Computed properties of MgLa2InN (P4/mmm)

MgLa2InN was derived from SrLa2InN (P4/mmm) by replacing Sr by Mg.

Structure relaxed by r2SCAN in our DFT code. Relaxed separately: PBEsol (our DFT code).

Computing times, on virtual CPUs of a shared AMD EPYC server
Method | k-points | One run
r2SCAN (our DFT code) | 7×7×7 | 22 s on 1 CPU
PBEsol (our DFT code) | 7×7×7 | 20 s on 1 CPU
r2SCAN+SOC (our DFT code) | 7×7×7 | 39 s on 1 CPU
MS-B86bl (VASP) | 7×7×7 | not given
HSE06 (our DFT code) | 6×6×6 | 47 s on 2 CPUs
One run is the wall time to compute the 5-atom cell from scratch, at fixed geometry with those k-points, plus any analysis of its bands, orbitals and charges, which differs between methods.

The plasma energy is the unscreened one, from the bands' slopes on the Fermi surface, which was sampled on a fine grid of its own, and not on the k-mesh. It is not the plasmon's energy, which is shifted by transitions between bands. Among metals that have been measured, Drude fits to optical data mostly come within 10% of such values for simple and noble metals. They are up to about 40% lower for transition metals and their compounds, and lower still for strongly correlated ones. The mean over directions is a root mean square. The resistivity is only the part that phonons cause in a perfect, ordered crystal, by the Boltzmann equation with harmonic phonons and no thermal expansion. In tests, half of 74 compounds measured 1.1 to 2 times r2SCAN's value, or 1.2 to 2.1 times PBEsol's, in part from their defects. A quarter measured more, carbides often several times as much, and a few about a third less than was computed. The mean over directions is the inverse of the mean conductivity, and is near a polycrystal's value.

The crystal is tetragonal (P4/mmm). Its primitive cell in extended XYZ format, in Å:
5
Lattice="5.1669 0 0 0 5.1669 0 0 0 4.5018" pbc="T T T"
N 0 0 2.251
Mg 0 0 0
In 2.583 2.583 0
La 0 2.583 2.251
La 2.583 0 2.251

Method | Formation energy (eV/atom) | Volume per atom (Å³) | Resistivity from phonons at 300 K (mean over directions), in μΩ cm | Drude plasma energy (mean over directions), in eV
r2SCAN | −0.873 | 24.04 | n/a | 2.08
PBEsol | −0.778 | 23.19 | 47.1 | 2.63

It has no band gap in r2SCAN, and the states at the Fermi level are mainly La d and In p. It has none in HSE06 either. LDA in the program GPAW has no result, as it didn't converge within the allowed steps.

At 0 K, r2SCAN finds no imaginary vibration in a supercell of 60 atoms.